Relaxed structures: BaSn2Ge2

In BaSn2Ge2, every Sn atom was replaced by Zn, Ga or Au. Each began in the structure of BaSn2Ge2, and the atoms and the lattice relaxed within its symmetry.

BaSn2Ge2 (I4/mmm), relaxed in PBEsol (our DFT code):
{"group": "I4/mmm", "cell": {"a": 4.906, "c": 11.474}, "sites": [["Ba", "2a", 0, 0, 0], ["Ge", "4e", 0, 0, 0.3842], ["Sn", "4d", 0, 0.5, 0.25]]}

BaSn2Ge2 (I4/mmm), relaxed in LDA (VASP):
{"group": "I4/mmm", "cell": {"a": 4.863, "c": 11.342}, "sites": [["Ba", "2a", 0, 0, 0], ["Ge", "4e", 0, 0, 0.3845], ["Sn", "4d", 0, 0.5, 0.25]]}

BaSn2Ge2 (I4/mmm), relaxed in mBEEF (VASP):
{"group": "I4/mmm", "cell": {"a": 4.959, "c": 11.538}, "sites": [["Ba", "2a", 0, 0, 0], ["Ge", "4e", 0, 0, 0.3818], ["Sn", "4d", 0, 0.5, 0.25]]}

BaSn2Ge2 (I4/mmm), relaxed in HISS+SOC (our DFT code):
{"group": "I4/mmm", "cell": {"a": 5.004, "c": 11.338}, "sites": [["Ba", "2a", 0, 0, 0], ["Ge", "4e", 0, 0, 0.3752], ["Sn", "4d", 0, 0.5, 0.25]]}

BaZn2Ge2 (I4/mmm), relaxed in PBEsol (our DFT code):
{"group": "I4/mmm", "cell": {"a": 4.498, "c": 10.337}, "sites": [["Ba", "2a", 0, 0, 0], ["Ge", "4e", 0, 0, 0.3761], ["Zn", "4d", 0, 0.5, 0.25]]}

BaZn2Ge2 (I4/mmm), relaxed in LDA (VASP):
{"group": "I4/mmm", "cell": {"a": 4.457, "c": 10.194}, "sites": [["Ba", "2a", 0, 0, 0], ["Ge", "4e", 0, 0, 0.3757], ["Zn", "4d", 0, 0.5, 0.25]]}

BaZn2Ge2 (I4/mmm), relaxed in r2SCAN (our DFT code):
{"group": "I4/mmm", "cell": {"a": 4.544, "c": 10.464}, "sites": [["Ba", "2a", 0, 0, 0], ["Ge", "4e", 0, 0, 0.3763], ["Zn", "4d", 0, 0.5, 0.25]]}

BaZn2Ge2 (I4/mmm), relaxed in mBEEF (VASP):
{"group": "I4/mmm", "cell": {"a": 4.561, "c": 10.571}, "sites": [["Ba", "2a", 0, 0, 0], ["Ge", "4e", 0, 0, 0.3755], ["Zn", "4d", 0, 0.5, 0.25]]}

BaZn2Ge2 (I4/mmm), relaxed in HSE06 (our DFT code):
{"group": "I4/mmm", "cell": {"a": 4.539, "c": 10.606}, "sites": [["Ba", "2a", 0, 0, 0], ["Ge", "4e", 0, 0, 0.3781], ["Zn", "4d", 0, 0.5, 0.25]]}

BaZn2Ge2 (I4/mmm), relaxed in HISS+SOC (our DFT code):
{"group": "I4/mmm", "cell": {"a": 4.518, "c": 10.541}, "sites": [["Ba", "2a", 0, 0, 0], ["Ge", "4e", 0, 0, 0.3783], ["Zn", "4d", 0, 0.5, 0.25]]}

BaGa2Ge2 (I4/mmm), relaxed in LDA (VASP):
{"group": "I4/mmm", "cell": {"a": 4.404, "c": 11.346}, "sites": [["Ba", "2a", 0, 0, 0], ["Ga", "4d", 0, 0.5, 0.25], ["Ge", "4e", 0, 0, 0.3732]]}

BaGa2Ge2 (I4/mmm), relaxed in mBEEF (VASP):
{"group": "I4/mmm", "cell": {"a": 4.498, "c": 11.559}, "sites": [["Ba", "2a", 0, 0, 0], ["Ga", "4d", 0, 0.5, 0.25], ["Ge", "4e", 0, 0, 0.3723]]}

BaGa2Ge2 (I4/mmm), relaxed in HSE06 (our DFT code):
{"group": "I4/mmm", "cell": {"a": 4.437, "c": 12.01}, "sites": [["Ba", "2a", 0, 0, 0], ["Ga", "4d", 0, 0.5, 0.25], ["Ge", "4e", 0, 0, 0.3708]]}

BaGa2Ge2 (I4/mmm), relaxed in HISS+SOC (our DFT code):
{"group": "I4/mmm", "cell": {"a": 4.405, "c": 12.087}, "sites": [["Ba", "2a", 0, 0, 0], ["Ga", "4d", 0, 0.5, 0.25], ["Ge", "4e", 0, 0, 0.3682]]}

BaAu2Ge2 (I4/mmm), relaxed in PBEsol (our DFT code):
{"group": "I4/mmm", "cell": {"a": 4.598, "c": 10.479}, "sites": [["Au", "4d", 0, 0.5, 0.25], ["Ba", "2a", 0, 0, 0], ["Ge", "4e", 0, 0, 0.375]]}

BaAu2Ge2 (I4/mmm), relaxed in LDA (VASP):
{"group": "I4/mmm", "cell": {"a": 4.561, "c": 10.37}, "sites": [["Au", "4d", 0, 0.5, 0.25], ["Ba", "2a", 0, 0, 0], ["Ge", "4e", 0, 0, 0.3753]]}

BaAu2Ge2 (I4/mmm), relaxed in r2SCAN (our DFT code):
{"group": "I4/mmm", "cell": {"a": 4.656, "c": 10.55}, "sites": [["Au", "4d", 0, 0.5, 0.25], ["Ba", "2a", 0, 0, 0], ["Ge", "4e", 0, 0, 0.375]]}

BaAu2Ge2 (I4/mmm), relaxed in mBEEF (VASP):
{"group": "I4/mmm", "cell": {"a": 4.623, "c": 10.562}, "sites": [["Au", "4d", 0, 0.5, 0.25], ["Ba", "2a", 0, 0, 0], ["Ge", "4e", 0, 0, 0.3715]]}

BaAu2Ge2 (I4/mmm), relaxed in HSE06 (our DFT code):
{"group": "I4/mmm", "cell": {"a": 4.651, "c": 10.533}, "sites": [["Au", "4d", 0, 0.5, 0.25], ["Ba", "2a", 0, 0, 0], ["Ge", "4e", 0, 0, 0.3768]]}

BaAu2Ge2 (I4/mmm), relaxed in HISS+SOC (our DFT code):
{"group": "I4/mmm", "cell": {"a": 4.618, "c": 10.509}, "sites": [["Au", "4d", 0, 0.5, 0.25], ["Ba", "2a", 0, 0, 0], ["Ge", "4e", 0, 0, 0.3767]]}

BaGa2Ge2 (I4/mmm), held on the lattice of BaSn2Ge2, relaxed in PBEsol (our DFT code):
{"group": "I4/mmm", "cell": {"a": 4.906, "c": 11.474}, "sites": [["Ba", "2a", 0, 0, 0], ["Ga", "4d", 0, 0.5, 0.25], ["Ge", "4e", 0, 0, 0.3657]]}

BaGa2Ge2 (I4/mmm), held on the lattice of BaSn2Ge2, relaxed in LDA (VASP):
{"group": "I4/mmm", "cell": {"a": 4.862, "c": 11.344}, "sites": [["Ba", "2a", 0, 0, 0], ["Ga", "4d", 0, 0.5, 0.25], ["Ge", "4e", 0, 0, 0.3643]]}

BaGa2Ge2 (I4/mmm), held on the lattice of BaSn2Ge2, relaxed in r2SCAN (our DFT code):
{"group": "I4/mmm", "cell": {"a": 5.005, "c": 11.433}, "sites": [["Ba", "2a", 0, 0, 0], ["Ga", "4d", 0, 0.5, 0.25], ["Ge", "4e", 0, 0, 0.3589]]}

BaGa2Ge2 (I4/mmm), held on the lattice of BaSn2Ge2, relaxed in mBEEF (VASP):
{"group": "I4/mmm", "cell": {"a": 4.956, "c": 11.551}, "sites": [["Ba", "2a", 0, 0, 0], ["Ga", "4d", 0, 0.5, 0.25], ["Ge", "4e", 0, 0, 0.367]]}

BaGa2Ge2 (I4/mmm), held on the lattice of BaSn2Ge2, relaxed in HSE06 (our DFT code):
{"group": "I4/mmm", "cell": {"a": 5.016, "c": 11.386}, "sites": [["Ba", "2a", 0, 0, 0], ["Ga", "4d", 0, 0.5, 0.25], ["Ge", "4e", 0, 0, 0.367]]}

BaGa2Ge2 (I4/mmm), held on the lattice of BaSn2Ge2, relaxed in HISS+SOC (our DFT code):
{"group": "I4/mmm", "cell": {"a": 5.004, "c": 11.338}, "sites": [["Ba", "2a", 0, 0, 0], ["Ga", "4d", 0, 0.5, 0.25], ["Ge", "4e", 0, 0, 0.3657]]}
